Magnetic moments of Ca2FeMoO6 (P21/c)

The starting structure is Materials Project mp-18783.

Method
VASP relaxed the atoms and the lattice in PBE+U, with PBE PAW potentials (O, Ca_pv, Fe_pv, Mo_pv), a 520 eV cutoff, Gaussian smearing of 0.05 eV, U = 5.3 eV on Fe d, U = 4.38 eV on Mo d and 5×4×3 k-points along the computed cell's own vectors. r2SCAN was run once at that geometry, with no U, from the same starting spins. The spins are collinear and spin–orbit coupling is left out, so no moment has an orbital part. An atom's moment is the part within a sphere round it, so the atoms' moments needn't add up to the cell's. In a test, such moments on V to Ni lay typically 0.2 to 0.4 μB from measured ordered moments. In a test, a search of spin orders like the one below ended with antiparallel spins for three in four known antiferromagnets, and with parallel ones for seven in eight ferromagnets.

Computing times, on virtual CPUs of a shared Intel Xeon server
Method | k-points | Work | Runs | Total CPU time
PBE+U (VASP) | 5×4×3 | 1 cell of 20 atoms, relaxed | 8 | 6.3 h
r2SCAN (VASP) | 5×4×3 | 1 cell of 20 atoms, fixed geometry | 1 | 63 min
A total includes any relaxation, mostly from another method's geometry, and further runs for band edges, spin states, other properties or references, whose cells and meshes can differ.

The PBE+U formation energy is against the pure elements, each relaxed by the same method but with no U on Fe or Mo. It includes the fitted corrections of Wang et al. (2021) that the Materials Project uses: −0.687 eV for each O, −2.256 eV for each Fe and −3.202 eV for each Mo. In a test on known compounds, such values lay typically 0.05 eV per atom from measured enthalpies, and over 0.18 in one case of ten. It doesn't show whether the crystal is stable against other compounds.

Structure
The crystal is monoclinic (P21/c). Its 20-atom cell in fractional coordinates:
a, b, c = 5.479, 5.715, 9.405 Å; α, β, γ = 90°, 124.94°, 90°
O 0.3332 0.6844 0.5475
O 0.6668 0.1844 0.9525
O 0.6668 0.3156 0.4525
O 0.3332 0.8156 0.0475
O 0.766 0.7816 0.4462
O 0.234 0.2816 0.0538
O 0.234 0.2184 0.5538
O 0.766 0.7184 0.9462
O 0.1421 0.5327 0.7416
O 0.8579 0.0327 0.7584
O 0.1421 0.9673 0.2416
O 0.8579 0.4673 0.2584
Ca 0.268 0.9398 0.7528
Ca 0.732 0.4398 0.7472
Ca 0.732 0.0602 0.2472
Ca 0.268 0.5602 0.2528
Fe 0.5 0 0.5
Fe 0.5 0.5 0
Mo 0 0 0
Mo 0 0.5 0.5

Spin moments in μB, in the same order of atoms:
PBE+U: 0.01 −0.01 0.01 −0.01 0.02 −0.02 0.02 −0.02 −0.02 0.02 0.02 −0.02 0.00 0.00 0.00 0.00 3.73 −3.73 −0.01 0.01
r2SCAN: 0.04 −0.04 0.04 −0.04 0.04 −0.04 0.04 −0.04 −0.05 0.05 0.05 −0.05 0.00 0.00 0.00 0.00 3.72 −3.72 0.11 −0.11

Results
Net spin moment of the 20-atom cell: PBE+U gives 0.00 μB, r2SCAN gives 0.00 μB
Formation energy: PBE+U gives −2.601 eV/atom
Volume: PBE+U gives 12.07 Å³ per atom

In PBE+U the state given has antiparallel spins that cancel, and a gap at the computed k-points. Its spins started with sizes of 5 μB on Fe. The crystal was first relaxed from a start with parallel spins, and one other pattern of signs was then tried at that geometry. That lay 3 meV per atom of Fe below the first state, so it was relaxed in its turn and is the one given. The first had parallel spins, with a net moment of 8.00 μB for this cell. So small a difference leaves the true order open. The relaxation kept the symmetry of the atoms and their starting spins. Any distortions of under 0.02 Å were then averaged out.

Experiment
The measured saturation moment per atom is 0.36 μB at 5 K (Yasukawa et al., 2003; one of 2 reports; it includes the orbital moment). The measured ordered moment of Mo is 0.76 μB at 2 K (Alonso et al., 2000; it includes the orbital moment). The measured ordered moment of Fe is 4 μB (Pinsard-Gaudart et al., 2000; it includes the orbital moment), while PBE+U gives 3.73 μB.